Relaxed structures: PtNiAl4

The amount of Ag in PtNiAl4 was varied, by putting it in place of one Ni atom in cells of 48 and 24 atoms. In each cell the atoms and the lattice relaxed.

Ag substituting for Ni in PtNiAl4 (I422), 12.5% Ag, relaxed in PBE (VASP):
{"group": "I422", "cell": {"a": 12.075, "c": 10.199}, "sites": [["Ag", "2a", 0, 0, 0], ["Al", "16k", 0.0803, 0.1711, 0.6202], ["Al", "16k", 0.0811, 0.3319, 0.8754], ["Al", "16k", 0.0826, 0.3324, 0.3763], ["Al", "16k", 0.0845, 0.1754, 0.1429], ["Ni", "2b", 0, 0, 0.5], ["Ni", "4c", 0, 0.5, 0], ["Ni", "8j", 0.2472, 0.2528, 0.75], ["Pt", "4d", 0, 0.5, 0.25], ["Pt", "4e", 0, 0, 0.2558], ["Pt", "8g", 0.2473, 0.2473, 0]]}

Ag substituting for Ni in PtNiAl4 (I422), 25% Ag, relaxed in PBE (VASP):
{"group": "I422", "cell": {"a": 8.578, "c": 10.255}, "sites": [["Ag", "2a", 0, 0, 0], ["Al", "16k", 0.0896, 0.2599, 0.8613], ["Al", "16k", 0.0899, 0.2504, 0.3782], ["Ni", "2b", 0, 0, 0.5], ["Ni", "4d", 0, 0.5, 0.25], ["Pt", "4c", 0, 0.5, 0], ["Pt", "4e", 0, 0, 0.255]]}
